Relaxed structures from a DFT study of interstitial B in MgAl2O4 (Fd-3m)

They can include metastable forms and reference structures, such as a clean host or a free molecule. Learned potentials proposed many of the starting structures, and made any amorphous part.

A periodic cell (Al24BMg12O48, charge +3), relaxed in r2SCAN:
85
Lattice="-8.0847 -4.0424 4.0424 -4.0424 4.0424 8.0847 -4.0424 8.0847 -4.0424" pbc="T T T"
Al -4.033 6.065 -2.017
Al -6.046 8.064 -2.048
O -5.939 6.165 -1.927
O -5.906 7.936 -0.166
O -9.968 3.945 -0.09
O -4.131 6.162 -0.112
Al -2.042 2.012 -0.01
Al -8.062 4.028 -0.001
Al -6.036 6.055 -0.027
O -3.944 1.896 0.086
O -6.138 4.159 0.127
O -7.959 5.943 0.123
Mg -7.067 0.987 0.98
Mg -11.126 5.029 0.991
Mg -6.713 9.08 1.034
O -3.937 0.09 1.888
O -10.215 1.89 1.9
O -2.165 1.892 1.929
Al -4.052 1.965 1.949
O -7.941 4.128 1.937
O -6.166 5.986 1.904
O -8.28 8.187 1.902
Al -6.034 4.085 1.99
Al -8.074 5.994 1.985
O -5.949 2.126 2.123
O -12.216 3.923 2.116
O -9.987 6.147 2.128
O -8.176 -0.082 2.171
O -4.137 3.841 2.235
Al -10.342 7.907 2.183
Mg -5.006 -1.055 3.005
Mg -9.152 3.038 2.995
Mg -5.033 7.093 3.035
O -8.17 6.264 3.841
O -10.051 -0.117 3.941
Al -6.301 2.198 3.881
O -5.956 3.963 3.943
O -9.993 7.973 3.941
O -8.182 -1.87 3.961
Al -8.219 -0.003 4.036
Al -12.092 4.029 4.018
Al -4.048 4.124 4.101
O -12.001 5.97 4.139
Al -10.086 6.028 4.077
Al -8.085 8.131 4.106
O -6.19 8.208 4.116
O -7.972 9.995 4.146
O -5.978 0.193 4.244
O -8.037 1.892 4.165
O -4.23 1.898 4.16
O -10.193 4.156 4.158
B -4.961 1.002 5.047
Mg -7.101 5.126 5.045
Mg -11.176 0.974 5.082
Mg -11.117 9.109 5.069
O -8.038 0.125 5.934
O -5.973 1.814 5.855
O -12.031 4.18 5.935
O -10.179 5.947 5.947
O -3.933 4.174 5.973
O -7.978 8.187 5.955
Al -8.221 2.026 6.058
O -8.169 3.894 6.13
Al -10.128 4.041 6.067
Al -12.085 6.095 6.075
Al -14.126 8.111 6.092
Al -6.077 8.086 6.053
O -10.054 2.12 6.177
O -13.985 6.235 6.217
O -5.941 6.19 6.173
O -12.208 7.995 6.185
Mg -9.149 -1.029 7.092
Mg -5.022 3.063 7.105
Mg -9.096 7.082 7.075
O -8.176 2.1 7.924
O -9.976 3.918 7.957
O -12.204 6.18 7.982
Al -10.116 2.025 8.098
Al -8.076 4.025 8.056
Al -14.123 6.08 8.099
O -10.245 0.093 8.218
O -12.021 1.941 8.212
O -6.174 4.156 8.179
O -10.213 1.925 9.999
Al -12.121 2.042 10.125

A periodic cell (Al24BMg12O48, charge +1), relaxed in r2SCAN:
85
Lattice="-8.0847 -4.0424 4.0424 -4.0424 4.0424 8.0847 -4.0424 8.0847 -4.0424" pbc="T T T"
Al -4.049 6.038 -1.988
Al -6.06 8.066 -1.975
O -5.948 6.142 -1.9
O -9.971 3.966 -0.064
O -4.12 6.161 -0.082
O -5.932 7.966 -0.07
Al -2.029 2.064 -0.021
Al -8.031 4.048 0.031
Al -6.002 6.049 0.001
O -3.889 1.895 0.126
O -6.11 4.149 0.134
O -7.872 5.955 0.104
Mg -11.674 4.625 0.556
Mg -7.033 1.034 1.023
Mg -7.041 9.102 1.032
B -9.903 5.809 1.796
O -3.889 0.099 1.923
O -10.23 1.914 1.905
O -2.089 1.907 1.92
O -7.857 4.116 1.932
O -6.08 5.959 1.94
Al -3.982 2.015 2.048
Al -5.978 4.025 2.026
O -11.088 6.057 1.981
Al -7.896 6.055 2.027
O -8.2 -0.072 2.091
O -5.886 2.12 2.136
O -8.239 7.977 2.122
O -12.268 3.855 2.181
O -4.09 3.919 2.15
Mg -9.102 3.066 3
Mg -5.015 -1.019 3.061
Mg -4.999 7.086 3.077
O -8.244 -1.844 3.835
O -10.017 -0.08 3.905
O -5.9 3.946 3.941
O -8.228 6.186 3.926
O -10.045 7.922 3.858
Al -8.102 0.043 4.012
Al -6.052 2.05 4.005
O -4.124 2.13 3.964
Al -8.086 8.103 4.026
O -7.965 1.954 4.109
Al -12.114 4.043 4.078
Al -3.987 4.035 4.056
O -6.196 8.207 4.124
O -7.99 10.052 4.144
O -6.172 0.116 4.163
O -10.194 4.2 4.174
O -12.014 5.965 4.276
Al -10.112 6.077 4.255
Mg -7.066 5.052 5.028
Mg -11.082 1.02 5.084
Mg -11.119 9.086 5.063
O -8.008 0.223 5.928
O -6.195 1.973 5.908
O -7.998 8.197 5.916
Al -6.103 0.17 6.039
Al -8.111 2.077 6.032
O -11.987 4.155 5.999
O -3.891 4.177 6.026
Al -10.098 4.048 6.122
O -10.193 5.966 6.062
Al -12.138 6.062 6.132
O -5.973 6.201 6.127
Al -14.098 8.104 6.066
O -9.987 2.166 6.188
O -8.178 3.964 6.184
O -14.039 6.193 6.218
O -12.21 7.979 6.215
Mg -5.092 3.008 6.996
Mg -8.996 -1.035 7.054
Mg -9.032 7.086 7.123
O -8.146 2.151 7.969
O -9.962 3.934 8.009
O -12.232 6.181 8.013
Al -10.06 2.022 8.103
Al -8.052 4.045 8.102
Al -14.131 6.069 8.104
O -10.163 0.101 8.207
O -11.974 1.898 8.204
O -6.061 4.172 8.208
O -10.18 1.924 10.005
Al -12.12 2.07 10.067
Al -14.15 4.055 10.085

A periodic cell (Al24BMg12O48, charge -1, atomic moments summing to 1.2 μB), relaxed in r2SCAN:
85
Lattice="-8.0847 -4.0424 4.0424 -4.0424 4.0424 8.0847 -4.0424 8.0847 -4.0424" pbc="T T T"
Al -4.043 6.056 -2.066
O -5.934 6.149 -1.939
Al -2.024 1.953 -0.085
O -9.948 3.947 -0.071
O -4.118 6.139 -0.142
O -5.88 7.919 -0.134
O -3.937 1.874 0.027
Al -8.052 4.05 0.011
Al -6.034 6.047 -0.018
O -6.137 4.163 0.114
O -7.946 5.957 0.121
Mg -7.085 0.962 0.969
Mg -11.15 5.069 0.953
Mg -6.816 8.872 1.27
O -3.89 0.002 1.73
O -2.094 1.85 1.785
Al -2.013 -0.031 1.943
O -10.224 1.893 1.88
Al -4.057 1.954 1.912
O -7.956 4.159 1.929
O -6.152 5.953 1.926
O -6.045 2.154 2.027
Al -6.04 4.024 2.035
Al -8.095 6.042 2.029
O -8.235 -0.085 2.116
O -12.218 3.911 2.091
O -10.023 6.136 2.132
O -4.141 3.897 2.185
O -8.228 7.91 2.169
Mg -9.129 3.034 2.987
Mg -4.955 -0.836 3.112
Mg -5.009 7.035 3.057
O -8.246 -1.888 3.928
O -10.072 -0.138 3.889
B -4.161 1.586 3.893
O -8.212 6.14 3.945
O -10.028 7.951 3.926
Al -6.222 1.929 3.969
O -5.933 3.865 3.955
Al -12.109 4.018 4.009
Al -10.124 6.049 4.028
Al -8.112 8.069 4.032
Al -8.202 -0.036 4.072
O -8.083 1.875 4.123
O -10.229 4.136 4.137
O -12.029 5.938 4.147
O -6.174 8.187 4.104
O -7.966 9.983 4.11
O -6.366 -0.014 4.166
Al -4.021 4.044 4.163
O -3.983 2.378 5.028
Mg -7.072 5.017 5.039
Mg -11.13 9.119 5.02
Mg -11.142 0.966 5.059
O -6.313 1.836 5.936
O -12.034 4.144 5.946
O -10.216 5.936 5.938
O -7.991 8.184 5.915
Al -6.138 -0.038 6.047
O -8.1 0.061 5.974
Al -8.157 1.961 6.048
Al -10.124 4.016 6.043
Al -6.09 8.067 6.031
O -8.227 3.891 6.109
O -3.854 4.363 6.125
Al -12.092 6.082 6.071
O -5.962 6.181 6.112
Al -14.111 8.151 6.112
O -10.048 2.112 6.166
O -13.927 6.201 6.232
O -12.191 7.999 6.191
Mg -4.969 2.938 6.847
Mg -9.106 7.07 7.046
Mg -9.205 -1.087 7.094
O -8.219 2.095 7.92
O -9.997 3.922 7.927
Al -8.05 3.984 7.988
O -12.197 6.187 7.991
Al -10.09 2.027 8.109
O -6.136 4.084 8.055
Al -14.122 6.075 8.086
O -10.204 0.126 8.249
O -11.992 1.912 8.224
O -10.127 2.014 10.016
Al -12.07 2.103 10.136

A periodic cell (Al24BMg12O48, charge -3), relaxed in r2SCAN:
85
Lattice="-8.0847 -4.0424 4.0424 -4.0424 4.0424 8.0847 -4.0424 8.0847 -4.0424" pbc="T T T"
Al -6.071 8.055 -1.967
Al -4.036 6.046 -1.936
O -5.95 6.169 -1.84
O -9.957 3.871 -0.118
Al -2.022 1.948 -0.034
Al -6.053 6.097 0.043
O -4.124 6.179 -0.026
O -5.958 7.982 -0.045
O -3.875 1.887 0.126
Al -8.04 4.063 0.061
O -6.086 4.226 0.084
O -7.901 5.963 0.098
Mg -11.264 4.809 0.931
Mg -7.071 9.117 1.052
Mg -7.003 0.972 1.304
O -2.079 1.875 1.912
O -7.789 4.131 1.909
O -8.302 -0.296 1.982
O -3.916 0.088 1.962
O -10.19 1.918 1.986
Al -3.98 2.046 2.016
O -5.795 2.347 1.952
Al -5.932 4.136 1.975
O -6.136 6.01 1.953
Al -10.086 -0.044 2.059
O -3.991 3.985 2.121
Al -8.11 6.048 2.096
B -10.167 6.069 2.083
O -12.309 3.845 2.212
O -8.159 8.064 2.245
Al -10.104 8.096 2.268
Mg -9.189 3.32 2.949
Mg -5.035 7.061 3.149
Mg -5.163 -0.971 3.189
O -6.462 0.527 3.291
O -8.276 -2.11 3.829
O -9.902 -0.181 3.93
O -4.129 2.119 3.9
Al -6.144 2.155 3.911
O -5.827 4.006 3.903
Al -3.937 3.997 4.008
Al -7.872 -0.293 4.07
Al -12.127 4.062 4.128
Al -10.163 6.112 4.07
O -8.158 6.222 4.081
Al -8.061 8.097 4.128
O -9.933 8.169 4.14
O -7.978 2.385 4.185
O -6.184 8.202 4.207
O -7.938 10.041 4.239
O -10.26 4.17 4.306
O -12.122 5.925 4.371
O -6.216 -1.075 4.857
Mg -10.957 1.031 5.026
Mg -7.113 4.937 5.025
Mg -11.172 9.151 5.192
O -8.048 0.266 5.86
O -6.142 1.861 5.872
O -3.897 4.057 5.933
Al -8.101 2.1 5.987
O -10.221 5.969 6.042
O -12.016 4.128 6.091
O -6.02 6.065 6.15
Al -14.1 8.032 6.084
O -7.932 8.209 6.053
O -9.988 2.176 6.232
Al -10.12 4.068 6.168
Al -12.118 6.026 6.198
O -8.2 3.977 6.292
O -14.028 6.128 6.262
O -12.209 7.938 6.251
Mg -8.853 -1.108 7.003
Mg -5.052 2.95 7.069
Mg -9.068 7.055 7.126
O -8.17 2.119 7.994
Al -10.058 1.99 8.12
O -9.987 3.926 8.082
O -12.188 6.141 8.09
O -10.11 0.042 8.2
O -11.953 1.831 8.186
Al -8.086 4.015 8.154
O -6.168 4.071 8.223
Al -14.107 6.047 8.161
O -10.19 1.846 10.015
Al -12.167 1.919 10.049

A periodic cell (Al24BMg12O48, charge -2, atomic moments summing to 0.6 μB), relaxed in r2SCAN:
85
Lattice="-8.0847 -4.0424 4.0424 -4.0424 4.0424 8.0847 -4.0424 8.0847 -4.0424" pbc="T T T"
Al -2.052 4.044 -2.016
Al -4.025 6.091 -1.987
Al -6.057 8.077 -1.978
O -5.918 6.197 -1.871
O -9.946 3.891 -0.118
O -4.115 6.211 -0.072
O -5.939 7.988 -0.057
Al -2.032 2.007 -0.018
Al -6.012 6.084 0.022
O -3.888 1.884 0.13
Al -8.008 4.037 0.051
O -6.043 4.202 0.089
O -7.843 5.923 0.11
Mg -11.251 4.93 0.828
O -10.168 6.739 0.925
Mg -7.079 9.083 1.063
Mg -6.992 0.986 1.24
O -10.211 1.948 1.942
O -2.093 1.898 1.921
O -7.736 4.061 1.911
O -8.323 -0.165 2.024
O -3.905 0.077 1.968
Al -3.982 2.017 2.044
O -5.799 2.28 2.012
Al -5.909 4.083 1.983
O -6.09 5.975 1.959
Al -7.986 5.977 2.099
O -12.265 3.932 2.166
O -4.019 3.974 2.163
B -10.011 5.936 2.152
Al -10.165 8.037 2.211
O -8.201 7.981 2.206
Mg -9.18 3.301 2.939
Mg -5.028 7.083 3.136
Mg -5.142 -1.037 3.237
O -6.383 0.415 3.46
O -8.294 -1.935 3.854
O -10.005 -0.108 3.921
Al -6.11 2.089 3.941
O -4.119 2.126 3.94
O -5.882 3.953 3.944
Al -8.078 0.027 3.967
O -8.072 2.076 4.144
Al -3.978 4.015 4.061
Al -12.114 4.076 4.107
Al -10.126 6.107 4.142
O -8.134 6.225 4.075
O -9.959 8.124 4.091
Al -8.078 8.109 4.091
O -6.193 8.219 4.172
O -7.956 10.046 4.185
O -10.242 4.146 4.311
O -12.09 5.948 4.318
Mg -11.04 1.063 5.052
Mg -7.078 4.991 5.068
Mg -11.145 9.151 5.18
O -8.015 0.177 5.894
O -6.172 1.838 5.872
Al -8.111 2.046 6.024
O -3.919 4.112 5.98
O -10.208 5.961 6.042
O -7.962 8.236 6.004
O -12.014 4.142 6.064
Al -14.11 8.056 6.094
O -8.183 3.931 6.244
Al -10.115 4.048 6.159
Al -12.121 6.037 6.168
O -14.032 6.146 6.235
O -6.013 6.141 6.16
O -12.204 7.947 6.235
O -9.997 2.145 6.251
Mg -5.086 2.962 7.049
Mg -8.992 -1.047 7.069
Mg -9.039 7.06 7.102
O -8.169 2.114 7.998
Al -10.072 2.004 8.141
O -9.976 3.927 8.063
Al -8.07 4.015 8.148
Al -14.116 6.064 8.133
O -12.187 6.145 8.057
O -10.153 0.074 8.231
O -11.983 1.87 8.223
O -6.156 4.113 8.211
O -10.201 1.875 10.029
Al -12.16 2.001 10.092

A periodic cell (Al24BMg12O48, atomic moments summing to 0.6 μB), relaxed in r2SCAN:
85
Lattice="-8.0847 -4.0424 4.0424 -4.0424 4.0424 8.0847 -4.0424 8.0847 -4.0424" pbc="T T T"
Al -4.044 6.053 -2.052
O -5.938 6.144 -1.931
Al -2.014 1.978 -0.069
O -9.959 3.947 -0.072
O -4.13 6.14 -0.131
O -5.893 7.935 -0.141
O -3.943 1.881 0.006
Al -8.06 4.046 0.017
Al -6.039 6.044 -0.016
O -6.135 4.148 0.134
O -7.946 5.946 0.129
Mg -7.078 0.976 0.984
Mg -11.142 5.06 0.976
Mg -6.762 8.782 1.366
O -3.9 -0.028 1.69
Al -4.088 1.935 1.846
O -2.128 1.857 1.823
Al -2.02 -0.037 1.943
O -10.223 1.891 1.886
O -7.953 4.155 1.94
O -6.154 5.965 1.933
Al -6.045 4.036 2.037
Al -8.106 6.04 2.036
O -8.219 -0.092 2.12
O -6.027 2.138 2.112
O -12.228 3.911 2.094
O -10.023 6.155 2.123
O -4.14 3.863 2.207
O -8.243 7.918 2.186
Mg -9.146 3.045 2.992
Mg -4.946 -0.887 3.079
Mg -5 7.037 3.071
B -4.03 1.416 3.817
O -8.206 -1.881 3.93
O -10.047 -0.139 3.902
O -8.22 6.142 3.95
O -10.033 7.962 3.935
Al -8.16 -0.018 4.045
Al -6.262 2.019 4.02
O -5.926 3.876 3.968
Al -12.117 4.027 4.006
Al -10.134 6.058 4.031
O -6.257 0.119 4.143
O -8.093 1.895 4.132
O -10.243 4.145 4.138
Al -4.017 4.083 4.14
O -12.036 5.948 4.144
Al -8.12 8.066 4.05
O -6.179 8.193 4.096
O -7.971 9.982 4.122
O -4.034 2.277 4.819
Mg -11.139 9.119 5.03
Mg -11.149 0.955 5.061
Mg -7.078 5.035 5.051
O -8.049 0.068 5.941
O -6.294 1.882 5.939
O -12.063 4.155 5.94
O -10.231 5.937 5.939
O -7.981 8.182 5.924
Al -8.167 1.97 6.046
Al -10.139 4.022 6.042
Al -6.08 8.071 6.036
Al -6.116 -0.015 6.062
O -8.233 3.894 6.103
O -3.877 4.293 6.064
Al -12.107 6.088 6.069
O -5.944 6.18 6.122
Al -14.111 8.142 6.108
O -10.058 2.11 6.167
O -13.969 6.217 6.223
O -12.199 7.997 6.196
Mg -4.997 2.966 6.93
Mg -9.12 7.078 7.03
Mg -9.167 -1.059 7.072
O -8.22 2.085 7.908
O -10.005 3.924 7.928
Al -8.054 3.981 7.966
O -12.207 6.185 7.992
Al -10.089 2.028 8.105
O -6.132 4.116 8.072
Al -14.13 6.082 8.094
O -10.208 0.114 8.234
O -11.99 1.915 8.225
O -10.148 1.984 10.019
Al -12.078 2.074 10.136

A periodic cell (Al24BMg12O48, charge +2, atomic moments summing to 0.7 μB), relaxed in r2SCAN:
85
Lattice="-8.0847 -4.0424 4.0424 -4.0424 4.0424 8.0847 -4.0424 8.0847 -4.0424" pbc="T T T"
Al -4.041 6.073 -2.034
Al -6.043 8.088 -2.034
O -5.969 6.182 -1.914
O -9.977 3.949 -0.097
O -4.132 6.167 -0.125
O -5.893 7.965 -0.139
Al -2.036 2.004 -0.02
Al -8.058 4.015 0.024
Al -6.026 6.054 -0.003
O -3.95 1.906 0.068
O -6.127 4.144 0.138
O -7.932 5.896 0.141
Mg -7.054 1.007 1.024
Mg -11.109 5.065 1.003
Mg -6.78 8.958 1.195
O -3.959 0.12 1.881
O -10.217 1.904 1.904
O -2.164 1.909 1.904
Al -4.055 2.023 1.916
O -7.947 4.146 1.949
O -6.148 5.978 1.919
Al -6.055 4.071 2.016
Al -8.079 6.054 2.021
O -12.224 3.936 2.109
O -9.989 6.201 2.115
O -8.217 8.016 2.104
Al -10.136 8.082 2.112
O -8.193 -0.096 2.158
O -5.951 2.153 2.178
O -4.134 3.877 2.21
Mg -4.874 -1.291 2.842
Mg -9.133 3.042 3.008
Mg -5.026 7.094 3.045
O -8.194 -1.887 3.935
O -10.059 -0.123 3.931
O -8.189 6.204 3.91
O -9.988 7.981 3.942
Al -8.225 -0.004 4.031
O -4.228 1.879 4.038
Al -6.244 2.19 4.047
Al -12.094 4.045 4.019
O -5.93 3.973 3.962
Al -10.099 6.059 4.041
O -5.953 0.172 4.083
B -4.612 0.543 4.084
O -8.029 1.879 4.135
Al -4.039 4.149 4.068
O -10.206 4.16 4.148
O -12.005 5.972 4.147
Al -8.077 8.106 4.058
O -6.173 8.212 4.126
O -7.972 10.005 4.14
Mg -11.093 9.084 5.047
Mg -11.155 0.999 5.068
Mg -7.103 5.097 5.064
O -7.951 0.083 5.891
O -6.22 1.905 5.925
O -3.946 4.138 5.939
O -12.025 4.17 5.939
O -10.198 5.954 5.943
O -7.977 8.201 5.938
Al -6.082 8.091 6.045
Al -8.124 2.01 6.077
O -8.198 3.909 6.146
Al -10.117 4.043 6.055
Al -12.084 6.09 6.071
Al -14.147 8.075 6.071
O -10.009 2.11 6.171
O -13.982 6.219 6.212
O -5.949 6.184 6.166
O -12.221 8.012 6.189
Mg -9.099 7.09 7.046
Mg -9.1 -1.024 7.06
Mg -5.065 3.02 7.063
O -8.206 2.109 7.981
O -9.995 3.925 7.963
Al -8.09 4.033 8.039
O -12.205 6.178 7.989
Al -10.114 2.019 8.07
Al -14.13 6.088 8.107
O -10.243 0.079 8.187
O -12.015 1.943 8.201
O -6.186 4.15 8.181
O -10.254 1.879 9.968
Al -12.136 2.032 10.117

A periodic cell (Al24BMg12O48, charge +3), relaxed in r2SCAN:
85
Lattice="-8.0847 -4.0424 4.0424 -4.0424 4.0424 8.0847 -4.0424 8.0847 -4.0424" pbc="T T T"
Al -2.114 4.107 -2.007
Al -4.063 6.09 -2.013
Al -6.034 8.107 -2.017
O -5.946 6.206 -1.914
O -10.042 3.962 -0.142
O -4.162 6.187 -0.085
O -5.945 7.992 -0.099
Al -2.006 2.042 -0.024
Al -8.117 4.072 -0.028
Al -6.096 6.073 -0.03
O -3.899 1.951 0.096
O -6.213 4.158 0.09
O -8.015 5.978 0.079
Mg -11.116 5.069 1.009
Mg -7.068 9.104 0.995
O -3.909 0.169 1.915
O -10.247 1.931 1.911
O -2.072 1.962 1.884
O -8.025 4.172 1.891
O -6.245 5.928 1.86
Al -3.937 2.031 1.988
Al -6.137 4.073 1.971
Al -8.128 6.08 1.988
O -7.961 0.23 2.096
O -6.18 2.028 2.112
O -4.225 3.896 2.081
O -12.223 3.952 2.131
O -10.025 6.203 2.138
O -8.192 8.004 2.134
Al -10.081 8.092 2.058
B -7.32 1.387 2.515
Mg -5.2 7.003 2.919
Mg -5.062 -0.974 2.996
Mg -9.231 3.158 2.969
O -7.874 1.88 3.745
O -8.153 -1.87 3.876
O -9.924 -0.065 3.905
O -4.14 2.145 3.876
O -5.949 3.937 3.9
O -8.185 6.198 3.921
O -10.009 7.997 3.934
Al -4.036 4.077 3.983
Al -8.103 8.097 4.044
Al -12.144 4.052 4.051
Al -10.113 6.091 4.058
O -7.97 9.982 4.149
Al -8.086 -0.078 4.186
O -6.171 0.157 4.182
Al -5.922 2.09 4.193
O -10.25 4.174 4.181
O -12.03 5.95 4.167
O -6.052 8.225 4.181
Mg -11.116 1.015 5.05
Mg -7.046 5.104 5.051
Mg -11.089 9.104 5.096
O -3.967 4.138 5.89
O -10.215 5.97 5.947
O -7.979 0.192 5.971
O -6.206 1.956 5.971
Al -10.044 4.063 6.026
Al -12.14 6.13 6.031
O -7.993 8.196 5.951
O -9.927 2.132 6.14
O -8.138 3.919 6.146
O -12.005 4.175 6.102
O -14.06 6.2 6.144
O -5.859 6.282 6.135
O -12.267 8.007 6.141
Al -8.058 2.05 6.256
Mg -9.08 -0.987 7.111
Mg -5.034 3.047 7.11
Mg -9.133 7.076 7.091
O -9.931 3.929 7.928
O -12.28 6.236 7.948
O -10.251 0.16 8.148
Al -10.071 2.039 8.088
O -8.172 2.16 8.054
Al -8.071 4.09 8.107
Al -14.178 6.119 8.06
O -12.018 2.06 8.185
O -6.151 4.201 8.181
Mg -11.711 4.459 8.245
O -10.251 1.929 9.982
Al -10.109 0.005 10.081
Al -12.106 1.916 10.096

A periodic cell (Al24BMg12O48, charge +2, atomic moments summing to 0.6 μB), relaxed in r2SCAN:
85
Lattice="-8.0847 -4.0424 4.0424 -4.0424 4.0424 8.0847 -4.0424 8.0847 -4.0424" pbc="T T T"
Al -4.161 6.061 -2.032
O -6.014 6.166 -1.915
O -4.162 6.155 -0.152
O -10.023 3.887 -0.109
O -5.958 7.968 -0.135
Al -2.023 2.019 -0.007
Al -6.088 6.063 0.005
O -3.937 1.914 0.084
Al -8.117 4.078 0.064
O -6.212 4.129 0.13
O -7.993 5.963 0.106
Mg -6.724 1 0.98
Mg -11.144 5.076 0.978
Mg -7.088 9.062 0.988
B -8.702 1.607 1.607
O -3.947 0.128 1.884
O -10.12 1.879 1.875
O -2.109 1.912 1.881
O -7.974 4.23 1.936
O -6.169 5.978 1.904
Al -2.042 0.001 2.009
O -8.311 0.215 1.988
Al -4.004 2.048 2.019
Al -6.045 4.074 2.037
Al -8.093 6.095 2.022
O -12.238 3.903 2.097
O -4.117 3.956 2.135
O -10.015 6.173 2.114
O -8.225 7.982 2.129
O -5.888 2.181 2.157
Mg -5.046 -1 3.027
Mg -5.059 7.072 3.056
Mg -8.998 3.173 3.166
O -8.175 -1.837 3.833
O -10.015 -0.115 3.872
O -4.126 2.13 3.93
O -5.936 3.942 3.942
O -8.229 6.168 3.948
O -10.041 7.958 3.935
Al -12.146 4.019 4.016
Al -4.024 4.019 4.028
Al -10.134 6.06 4.024
Al -8.162 8.063 4.024
Al -8.106 0.053 4.058
O -6.204 0.126 4.101
Al -6.049 2.031 4.052
O -12.039 5.938 4.117
O -6.256 8.183 4.147
O -7.975 1.929 4.209
O -10.258 4.161 4.166
O -8.035 9.989 4.168
Mg -11.113 1.017 5.027
Mg -7.083 5.039 5.037
Mg -11.162 9.045 5.083
O -7.991 0.091 5.936
O -6.17 1.881 5.949
Al -6.093 -0.014 6.043
O -12.039 4.141 5.954
O -3.913 4.093 5.961
O -10.266 5.935 5.989
Al -12.146 6.013 5.96
Al -6.218 7.956 6.043
O -8.034 8.21 5.954
Al -8.077 2.007 6.083
Al -10.11 4.014 6.051
O -5.923 6.154 6.137
Al -14.135 8.07 6.062
O -9.993 2.108 6.162
O -8.187 3.921 6.156
O -14.023 6.129 6.163
O -12.229 7.872 6.263
Mg -9.108 -1.01 7.057
Mg -5.096 3.011 7.057
Mg -9.135 7.074 7.08
O -9.948 3.865 7.923
O -8.175 2.107 7.978
Al -14.309 6.047 7.965
Al -10.087 1.987 8.066
Al -8.048 4.025 8.055
O -10.189 0.096 8.219
O -12.01 1.903 8.215
O -6.156 4.165 8.178
O -12.356 6.038 8.296
O -10.22 1.912 9.998
Al -12.121 1.895 10.079

A periodic cell (Al24BMg12O48, charge +1), relaxed in r2SCAN:
85
Lattice="-8.0847 -4.0424 4.0424 -4.0424 4.0424 8.0847 -4.0424 8.0847 -4.0424" pbc="T T T"
Al -2.037 4.032 -1.998
Al -4.049 6.062 -2.01
Al -6.035 8.104 -2.012
O -5.978 6.203 -1.906
O -9.984 3.921 -0.082
O -4.192 6.191 -0.109
O -5.997 8.015 -0.127
Al -1.976 2.02 0.034
Al -8.073 4.026 0.011
Al -6.084 6.079 0.003
O -4.065 1.764 0.091
O -6.142 4.155 0.12
O -7.978 5.933 0.11
Mg -7.104 0.939 0.964
Mg -11.119 5.05 1.033
Mg -7.066 9.073 1.105
B -4.411 1.582 1.592
O -4.058 0.072 1.785
O -10.221 1.892 1.941
O -7.939 4.125 1.909
O -6.195 5.973 1.908
O -5.851 2.01 2.022
O -1.756 1.976 1.976
Al -6.024 4.056 2.007
Al -8.084 6.045 2.032
Al -10.06 8.089 2.018
O -12.217 3.905 2.141
O -9.989 6.161 2.147
O -8.199 -0.102 2.164
O -8.191 7.955 2.165
O -4.14 4.223 2.306
Al -3.258 2.667 2.668
Mg -5.052 -1.057 3.02
Mg -9.073 3.023 3.022
Mg -5.067 7.064 3.037
O -8.141 -1.88 3.933
O -6.027 3.918 3.92
O -8.193 6.162 3.95
O -10.015 7.956 3.944
O -10.028 -0.135 3.973
Al -8.053 0.01 4.043
Al -6.003 2.001 4.041
Al -12.122 4.037 4.044
O -6.097 0.121 4.14
O -7.926 1.897 4.108
Al -10.076 6.031 4.066
Al -8.087 8.07 4.067
O -4.128 2.307 4.23
O -10.2 4.118 4.156
Al -4.224 4.209 4.24
O -11.969 5.912 4.21
O -6.174 8.179 4.178
O -7.975 9.979 4.171
Mg -11.124 1.086 5.017
Mg -7.1 5.061 5.079
Mg -11.093 9.094 5.085
O -7.903 0.139 5.904
O -6.153 1.92 5.963
Al -8.053 2.007 6.014
O -12.022 4.119 5.96
O -10.199 5.915 5.974
O -7.989 8.186 5.976
Al -10.108 4.01 6.053
O -3.941 4.221 6.051
Al -12.109 6.031 6.094
Al -14.149 8.054 6.103
O -9.97 2.104 6.151
O -8.177 3.884 6.151
O -14.026 6.166 6.208
O -5.966 6.164 6.22
O -12.234 7.95 6.163
Mg -5.047 3.023 7.109
Mg -9.11 7.057 7.076
Mg -8.768 -0.894 7.19
O -8.188 2.048 7.937
O -10.011 3.862 7.941
Al -10.113 1.987 8.05
Al -8.08 3.933 8.005
O -12.228 6.161 7.986
O -10.283 0.003 8.097
Al -14.144 6.05 8.118
O -6.168 4.178 8.234
O -12.04 1.974 8.287
O -10.171 1.853 9.953
Al -12.091 2.066 10.169
